Magnetic moments of Co2RhO4 (Cm)

The starting structure is that of V2AlO4 (R-3m), with V replaced by Co, and Al replaced by Rh.

VASP relaxed the atoms and the lattice in PBE+U, with PBE PAW potentials (O, Co, Rh_pv), a 520 eV cutoff, Gaussian smearing of 0.05 eV, U = 3.32 eV on Co d and 5×5×5 k-points along the computed cell's own vectors. r2SCAN was run once at that geometry, with no U, from the same starting spins. The spins are collinear and spin–orbit coupling is left out, so no moment has an orbital part. An atom's moment is the part within a sphere round it, so the atoms' moments needn't add up to the cell's. In a test, such moments on V to Ni lay typically 0.2 to 0.4 μB from measured ordered moments. In a test, a search of spin orders like the one below ended with antiparallel spins for three in four known antiferromagnets, and with parallel ones for seven in eight ferromagnets.

Computing times, on virtual CPUs of a shared server
Method | k-points | Work | Runs | Total CPU time
PBE+U (VASP) | 5×5×5 | 1 cell of 14 atoms, relaxed | 59 | 38 h
r2SCAN (VASP) | 5×5×5 | 1 cell of 14 atoms, fixed geometry | 1 | 2.6 h
A total includes any relaxation, mostly from another method's geometry, and further runs for band edges, spin states, other properties or references, whose cells and meshes can differ.

In a metal, r2SCAN tends to overstate moments. The PBE+U formation energy is against the pure elements, each relaxed by the same method but with no U on Co. It includes the fitted corrections of Wang et al. (2021) that the Materials Project uses: −0.687 eV for each O and −1.638 eV for each Co. In a test on known compounds, such values lay typically 0.05 eV per atom from measured enthalpies, and over 0.18 in one case of ten. It doesn't show whether the crystal is stable against other compounds.

The crystal is monoclinic (Cm). Its 14-atom cell in POSCAR format:
Co2RhO4
1.0
3.2823 1.8953 5.3496
-2.6445 1.9234 4.9586
0.3432 -3.1927 4.938
O Co Rh
8 4 2
Direct
0.1917 0.7509 0.7492
0.3171 0.1553 0.7069
0.3228 0.6948 0.1561
0.1959 0.2498 0.2426
0.6807 0.8409 0.2943
0.8081 0.2498 0.2426
0.6867 0.2937 0.8293
0.8047 0.7509 0.7492
0.0213 0.4843 0.9696
0.0027 0.9763 0.0209
0.4965 0.9763 0.0209
0.9557 0.0506 0.5344
0.5196 0.7301 0.7272
0.4815 0.2689 0.2646

Spin moments in μB, in the same order of atoms:
PBE+U: 0.00 0.05 0.04 0.00 0.04 0.00 0.09 0.00 2.46 2.58 2.58 2.52 −0.22 −0.21
r2SCAN: 0.12 0.16 0.16 0.11 0.16 0.12 0.20 0.12 2.40 2.70 2.69 2.48 0.15 0.15

Net spin moment of the 14-atom cell: PBE+U gives 10.01 μB, r2SCAN gives 11.88 μB
Formation energy: PBE+U gives −1.159 eV/atom
Volume: PBE+U gives 10.91 Å³ per atom

In PBE+U the state given has parallel spins, and no gap or one of under 0.1 eV. Its spins started with sizes of 4 μB on Co and 1 μB on Rh. The crystal was first relaxed from a start with parallel spins, and two other patterns of signs were then tried at that geometry. The first state was taken further. The nearest other had antiparallel spins that don't cancel, with a net moment of 0.47 μB for this cell, and lay 252 meV per atom of Co or Rh above it. An order that wasn't tried may lie lower. The same was done from low starting moments on Co, which ended 149 meV per atom higher, with no moment on Co. While the symmetry was kept, the lowest of these states had partly filled d levels and no gap. So it was relaxed again with no symmetry, which lets the d orbitals fill otherwise. That lowered it by 131 meV per atom, and gave the structure and values here. The orders weren't compared again. Any distortions of under 0.02 Å were then averaged out. The crystal started in the space group R-3m and ended in Cm. That change may belong to this one state at 0 K, and need not be seen in a sample. r2SCAN reached another spin state than PBE+U did.